Relaxed structures: SnTe3

Films of SnTe3 were cut with (001), (100), (110) or (101) faces. Each has the bulk's composition, and bare surfaces. The in-plane lattice was held at the bulk's, and all atoms relaxed.

SnTe3 (P4/nmm), relaxed in PBEsol (our DFT code):
{"group": "P4/nmm", "origin": 2, "cell": {"a": 4.383, "c": 12.932}, "sites": [["Sn", "2c", 0.25, 0.25, 0.3749], ["Te", "2c", 0.25, 0.25, 0.1324], ["Te", "2c", 0.25, 0.25, 0.61], ["Te", "2c", 0.25, 0.25, 0.8692]]}

SnTe3 (P4/nmm), relaxed in LDA (CP2K):
{"group": "P4/nmm", "origin": 2, "cell": {"a": 4.383, "c": 12.853}, "sites": [["Sn", "2c", 0.25, 0.25, 0.376], ["Te", "2c", 0.25, 0.25, 0.1335], ["Te", "2c", 0.25, 0.25, 0.6111], ["Te", "2c", 0.25, 0.25, 0.8703]]}

The (001) surface of SnTe3 (P4/nmm), 12.9 Å film, relaxed in PBEsol (our DFT code):
8
Lattice="4.3831 0 0 0 4.3831 0 0 0 22.5478" pbc="T T F"
Te 3.287 1.096 6.52
Te 1.096 3.287 6.483
Sn 3.287 1.096 9.624
Te 1.096 3.287 9.864
Te 3.287 1.096 12.684
Sn 1.096 3.287 12.924
Te 1.096 3.287 16.027
Te 3.287 1.096 16.065

The (001) surface of SnTe3 (P4/nmm), 12.9 Å film, relaxed in r2SCAN (our DFT code):
8
Lattice="4.4249 0 0 0 4.4249 0 0 0 22.5478" pbc="T T F"
Te 1.106 3.319 6.353
Te 3.319 1.106 6.45
Sn 3.319 1.106 9.599
Te 1.106 3.319 9.871
Te 3.319 1.106 12.677
Sn 1.106 3.319 12.949
Te 1.106 3.319 16.098
Te 3.319 1.106 16.195

The (001) surface of SnTe3 (P4/nmm), 12.9 Å film, relaxed in LDA (CP2K):
8
Lattice="4.3822 0 0 0 4.3822 0 0 0 22.5478" pbc="T T F"
Te 1.096 3.287 6.497
Te 3.287 1.096 6.583
Sn 3.287 1.096 9.654
Te 1.096 3.287 9.849
Te 3.287 1.096 12.699
Sn 1.096 3.287 12.894
Te 1.096 3.287 15.965
Te 3.287 1.096 16.051

The (100) surface of SnTe3 (P4/nmm), 8.8 Å film, relaxed in PBEsol (our DFT code):
16
Lattice="4.3831 0 0 0 12.9315 0 0 0 19.5746" pbc="T T F"
Te 1.096 5.039 6.254
Te 1.096 1.164 6.484
Te 1.096 11.371 6.622
Sn 1.096 7.914 6.936
Sn 3.287 4.704 8.207
Te 3.287 1.619 8.682
Te 3.287 7.669 8.909
Te 3.287 11.119 8.86
Te 1.096 1.812 10.715
Te 1.096 5.263 10.665
Te 1.096 11.313 10.892
Sn 1.096 8.227 11.368
Sn 3.287 5.017 12.639
Te 3.287 1.56 12.953
Te 3.287 11.767 13.09
Te 3.287 7.892 13.321

The (100) surface of SnTe3 (P4/nmm), 8.8 Å film, relaxed in LDA (CP2K):
16
Lattice="4.3822 0 0 0 12.8537 0 0 0 19.5746" pbc="T T F"
Te 1.096 4.969 6.303
Te 1.096 1.15 6.438
Te 1.096 11.257 6.585
Sn 1.096 7.851 6.906
Sn 3.287 4.678 8.236
Te 3.287 1.612 8.656
Te 3.287 7.654 8.859
Te 3.287 11.065 8.853
Te 1.096 1.789 10.722
Te 1.096 5.199 10.716
Te 1.096 11.241 10.919
Sn 1.096 8.176 11.339
Sn 3.287 5.003 12.669
Te 3.287 1.596 12.99
Te 3.287 11.704 13.137
Te 3.287 7.884 13.272

The (110) surface of SnTe3 (P4/nmm), 9.3 Å film, relaxed in PBEsol (our DFT code):
24
Lattice="12.9315 0 0 0 6.1986 0 0 0 19.1986" pbc="T T F"
Te 4.954 1.55 6.505
Te 7.977 4.649 6.505
Sn 8.046 1.55 6.622
Sn 4.886 4.649 6.622
Te 1.754 1.55 6.653
Te 11.125 1.55 6.654
Te 1.806 4.649 6.654
Te 11.177 4.649 6.653
Te 1.696 1.55 9.599
Sn 4.824 1.55 9.599
Te 7.823 1.55 9.599
Te 11.211 1.55 9.599
Te 1.72 4.649 9.599
Te 5.109 4.649 9.599
Sn 8.107 4.649 9.599
Te 11.236 4.649 9.599
Te 1.754 1.55 12.545
Te 11.125 1.55 12.545
Te 1.806 4.649 12.545
Te 11.177 4.649 12.545
Sn 8.046 1.55 12.576
Sn 4.886 4.649 12.576
Te 4.954 1.55 12.694
Te 7.977 4.649 12.694

The (110) surface of SnTe3 (P4/nmm), 9.3 Å film, relaxed in r2SCAN (our DFT code):
24
Lattice="13.2079 0 0 0 6.2578 0 0 0 19.1986" pbc="T T F"
Te 5.101 1.564 6.469
Te 8.107 4.693 6.469
Te 1.862 1.564 6.633
Sn 8.222 1.564 6.604
Te 11.302 1.564 6.632
Te 1.906 4.693 6.632
Sn 4.986 4.693 6.604
Te 11.346 4.693 6.633
Te 1.77 1.564 9.599
Sn 4.949 1.564 9.599
Te 7.967 1.564 9.599
Te 11.442 1.564 9.599
Te 1.766 4.693 9.599
Te 5.241 4.693 9.599
Sn 8.259 4.693 9.599
Te 11.438 4.693 9.599
Te 1.862 1.564 12.566
Sn 8.222 1.564 12.594
Te 11.302 1.564 12.567
Te 1.906 4.693 12.567
Sn 4.986 4.693 12.594
Te 11.346 4.693 12.566
Te 5.101 1.564 12.729
Te 8.107 4.693 12.729

The (110) surface of SnTe3 (P4/nmm), 9.3 Å film, relaxed in LDA (CP2K):
24
Lattice="12.8537 0 0 0 6.1974 0 0 0 19.1986" pbc="T T F"
Te 4.922 1.549 6.524
Te 7.931 4.648 6.524
Te 1.709 1.549 6.638
Sn 8.001 1.549 6.634
Te 11.059 1.549 6.639
Te 1.794 4.648 6.639
Sn 4.852 4.648 6.634
Te 11.145 4.648 6.638
Te 1.693 1.549 9.599
Sn 4.807 1.549 9.599
Te 7.793 1.549 9.599
Te 11.156 1.549 9.599
Te 1.698 4.648 9.599
Te 5.061 4.648 9.599
Sn 8.046 4.648 9.599
Te 11.161 4.648 9.599
Te 1.709 1.549 12.561
Sn 8.001 1.549 12.565
Te 11.059 1.549 12.559
Te 1.794 4.648 12.559
Sn 4.852 4.648 12.565
Te 11.145 4.648 12.561
Te 4.922 1.549 12.675
Te 7.931 4.648 12.675

The (101) surface of SnTe3 (P4/nmm), 8.3 Å film, relaxed in PBEsol (our DFT code):
16
Lattice="13.6541 0 0 0 4.3831 0 0 0 20.3128" pbc="T T F"
Te 4.836 3.287 6.389
Te 12.085 1.096 6.754
Sn 7.56 3.287 7.561
Te 0.991 1.096 7.719
Sn 4.139 1.096 8.215
Te 10.985 3.287 8.59
Te 6.862 1.096 9.43
Te 0.622 3.287 9.858
Te 10.218 1.096 10.455
Te 3.978 3.287 10.883
Te 13.509 1.096 11.723
Sn 6.701 3.287 12.098
Te 9.849 3.287 12.593
Sn 3.28 1.096 12.751
Te 12.41 3.287 13.558
Te 6.005 1.096 13.924

The (101) surface of SnTe3 (P4/nmm), 8.3 Å film, relaxed in LDA (CP2K):
16
Lattice="13.5802 0 0 0 4.3822 0 0 0 20.3128" pbc="T T F"
Te 4.955 3.287 6.423
Te 12.133 1.096 6.69
Sn 7.646 3.287 7.646
Te 1.126 1.096 7.733
Sn 4.224 1.096 8.196
Te 11.006 3.287 8.551
Te 6.914 1.096 9.48
Te 0.575 3.287 9.884
Te 10.206 1.096 10.428
Te 3.867 3.287 10.832
Te 13.355 1.096 11.762
Sn 6.557 3.287 12.117
Te 9.655 3.287 12.58
Sn 3.135 1.096 12.667
Te 12.228 3.287 13.623
Te 5.826 1.096 13.89
